Relaxed structures: MgPd2

In MgPd2, every Pd atom was replaced by Ni, Pt or Pb. Each began in the structure of MgPd2, and the atoms and the lattice relaxed within its symmetry.

MgPd2 (Pnma), relaxed in r2SCAN:
{"group": "Pnma", "cell": {"a": 5.483, "b": 4.133, "c": 8.099}, "sites": [["Mg", "4c", 0.1655, 0.25, 0.9021], ["Pd", "4c", 0.0702, 0.25, 0.2358], ["Pd", "4c", 0.156, 0.25, 0.5728]]}

MgPd2 (Pnma), relaxed in PBEsol:
{"group": "Pnma", "cell": {"a": 5.465, "b": 4.08, "c": 8.109}, "sites": [["Mg", "4c", 0.1603, 0.25, 0.9029], ["Pd", "4c", 0.0797, 0.25, 0.239], ["Pd", "4c", 0.1506, 0.25, 0.5743]]}

MgPd2 (Pnma), relaxed in HSE06:
{"group": "Pnma", "cell": {"a": 5.48, "b": 4.208, "c": 8.005}, "sites": [["Mg", "4c", 0.1782, 0.25, 0.9013], ["Pd", "4c", 0.0521, 0.25, 0.2318], ["Pd", "4c", 0.167, 0.25, 0.5709]]}

MgPd2 (Pnma), relaxed in HISS:
{"group": "Pnma", "cell": {"a": 5.474, "b": 4.239, "c": 7.949}, "sites": [["Mg", "4c", 0.1839, 0.25, 0.9015], ["Pd", "4c", 0.0444, 0.25, 0.2301], ["Pd", "4c", 0.172, 0.25, 0.5704]]}

MgNi2 (Pnma), relaxed in PBEsol:
{"group": "Pnma", "cell": {"a": 5.138, "b": 3.728, "c": 7.679}, "sites": [["Mg", "4c", 0.1377, 0.25, 0.9046], ["Ni", "4c", 0.1089, 0.25, 0.2562], ["Ni", "4c", 0.1222, 0.25, 0.5769]]}

MgNi2 (Pnma), relaxed in HSE06:
{"group": "Pnma", "cell": {"a": 5.148, "b": 3.773, "c": 7.649}, "sites": [["Mg", "4c", 0.1466, 0.25, 0.9031], ["Ni", "4c", 0.0999, 0.25, 0.2521], ["Ni", "4c", 0.1312, 0.25, 0.5758]]}

MgNi2 (Pnma), relaxed in HISS:
{"group": "Pnma", "cell": {"a": 5.112, "b": 3.791, "c": 7.579}, "sites": [["Mg", "4c", 0.1521, 0.25, 0.9028], ["Ni", "4c", 0.0917, 0.25, 0.2508], ["Ni", "4c", 0.1372, 0.25, 0.5752]]}

MgPt2 (Pnma), relaxed in PBEsol:
{"group": "Pnma", "cell": {"a": 5.529, "b": 3.96, "c": 8.319}, "sites": [["Mg", "4c", 0.1383, 0.25, 0.9068], ["Pt", "4c", 0.114, 0.25, 0.2431], ["Pt", "4c", 0.127, 0.25, 0.5803]]}

MgPt2 (Pnma), relaxed in HSE06:
{"group": "Pnma", "cell": {"a": 5.558, "b": 3.966, "c": 8.336}, "sites": [["Mg", "4c", 0.1416, 0.25, 0.9056], ["Pt", "4c", 0.1106, 0.25, 0.2406], ["Pt", "4c", 0.1283, 0.25, 0.5793]]}

MgPt2 (Pnma), relaxed in HISS:
{"group": "Pnma", "cell": {"a": 5.55, "b": 3.955, "c": 8.315}, "sites": [["Mg", "4c", 0.1422, 0.25, 0.9054], ["Pt", "4c", 0.1103, 0.25, 0.24], ["Pt", "4c", 0.1281, 0.25, 0.5793]]}

MgPb2 (Pnma), relaxed in r2SCAN:
{"group": "Pnma", "cell": {"a": 6.809, "b": 4.998, "c": 9.827}, "sites": [["Mg", "4c", 0.1641, 0.25, 0.8982], ["Pb", "4c", 0.0811, 0.25, 0.2219], ["Pb", "4c", 0.1674, 0.25, 0.5675]]}

MgPb2 (Pnma), relaxed in PBEsol:
{"group": "Pnma", "cell": {"a": 6.707, "b": 5.034, "c": 9.667}, "sites": [["Mg", "4c", 0.1641, 0.25, 0.9026], ["Pb", "4c", 0.0732, 0.25, 0.2276], ["Pb", "4c", 0.1639, 0.25, 0.5711]]}

MgPb2 (Pnma), relaxed in HSE06:
{"group": "Pnma", "cell": {"a": 6.783, "b": 5.071, "c": 9.74}, "sites": [["Mg", "4c", 0.1672, 0.25, 0.9007], ["Pb", "4c", 0.0747, 0.25, 0.2258], ["Pb", "4c", 0.1681, 0.25, 0.5699]]}

MgPb2 (Pnma), relaxed in HISS:
{"group": "Pnma", "cell": {"a": 6.767, "b": 5.028, "c": 9.774}, "sites": [["Mg", "4c", 0.164, 0.25, 0.8998], ["Pb", "4c", 0.0814, 0.25, 0.2253], ["Pb", "4c", 0.1663, 0.25, 0.5691]]}

MgNi2 (Pnma), held on the lattice of MgPd2, spin-polarized, relaxed in r2SCAN:
{"group": "Pnma", "cell": {"a": 5.483, "b": 4.133, "c": 8.097}, "sites": [["Mg", "4c", 0.1421, 0.25, 0.8991], ["Ni", "4c", 0.0932, 0.25, 0.2655], ["Ni", "4c", 0.1173, 0.25, 0.5679]]}

MgNi2 (Pnma), held on the lattice of MgPd2, spin-polarized, relaxed in PBEsol:
{"group": "Pnma", "cell": {"a": 5.465, "b": 4.08, "c": 8.109}, "sites": [["Mg", "4c", 0.1401, 0.25, 0.8976], ["Ni", "4c", 0.0892, 0.25, 0.2679], ["Ni", "4c", 0.1116, 0.25, 0.569]]}

MgNi2 (Pnma), held on the lattice of MgPd2, spin-polarized, relaxed in HSE06 (doubtful):
{"group": "Pnma", "cell": {"a": 5.479, "b": 4.214, "c": 7.993}, "sites": [["Mg", "4c", 0.1552, 0.25, 0.9125], ["Ni", "4c", 0.0694, 0.25, 0.2711], ["Ni", "4c", 0.1432, 0.25, 0.5827]]}

MgNi2 (Pnma), held on the lattice of MgPd2, spin-polarized, relaxed in HISS (doubtful):
{"group": "Pnma", "cell": {"a": 5.474, "b": 4.24, "c": 7.947}, "sites": [["Mg", "4c", 0.1642, 0.25, 0.9153], ["Ni", "4c", 0.0488, 0.25, 0.2691], ["Ni", "4c", 0.1532, 0.25, 0.5824]]}
